Crystal record: NbTi2InB (P4/mmm)

This crystal was built from HfTi2InB (P4/mmm) by replacing Hf by Nb.

How was it computed?
Structure relaxed by r2SCAN in our DFT code. Relaxed separately: the hybrid HSE06 (our DFT code).

Computing times, on virtual CPUs of a shared AMD EPYC server
Method | k-points | One run
r2SCAN (our DFT code) | 9×9×9 | 30 s on 1 CPU
r2SCAN+SOC (our DFT code) | 9×9×9 | 48 s on 1 CPU
TM (VASP) | 9×9×9 | not given
HSE06 (our DFT code) | 7×7×7 | 36 s on 2 CPUs
HISS (our DFT code) | 7×7×7 | 42 s on 2 CPUs
One run is the wall time to compute the 5-atom cell from scratch, at fixed geometry with those k-points, plus any analysis of its bands, orbitals and charges, which differs between methods.

The plasma energy is the unscreened one, from the bands' slopes on the Fermi surface, which was sampled on a fine grid of its own, and not on the k-mesh. It is not the plasmon's energy, which is shifted by transitions between bands. Among metals that have been measured, Drude fits to optical data mostly come within 10% of such values for simple and noble metals. They are up to about 40% lower for transition metals and their compounds, and lower still for strongly correlated ones. The mean over directions is a root mean square. The resistivity is only the part that phonons cause in a perfect, ordered crystal, by the Boltzmann equation with harmonic phonons and no thermal expansion. In tests, half of 74 compounds measured 1.1 to 2 times r2SCAN's value, or 1.2 to 2.1 times PBEsol's, in part from their defects. A quarter measured more, carbides often several times as much, and a few about a third less than was computed. With a mean free path under about 3 nm a real metal's resistivity begins to saturate. That is left out, and may be why PBEsol puts titanium's and vanadium's about 25% high. Vanadium's is 60% high in r2SCAN, which makes its coupling too strong. The mean over directions is the inverse of the mean conductivity, and is near a polycrystal's value. HSE06 tends to make a metal's bands too wide and its moments too large, so a GGA is often nearer to measurement.

What does the calculation predict?
Method | Formation energy (eV/atom) | Volume per atom (Å³) | Resistivity from phonons at 300 K (mean over directions), in μΩ cm | Drude plasma energy (mean over directions), in eV
r2SCAN | −0.371 | 16.40 | 83.3 | 2.93
HSE06 | −0.383 | 16.19 | n/a | n/a

It has no band gap in r2SCAN, and the states at the Fermi level are mainly Ti d and Nb d. It has none in HSE06 or HISS either.

What is known of its stability?
At 0 K, r2SCAN finds no imaginary vibration in a supercell of 135 atoms.

Where are the atoms?
The crystal is tetragonal (P4/mmm). Its primitive cell in POSCAR format:
NbTi2InB
1.0
4.3169 0 0
0 4.3169 0
0 0 4.4008
B Ti In Nb
1 2 1 1
Direct
0 0 0.5
0 0.5 0.5
0.5 0 0.5
0.5 0.5 0
0 0 0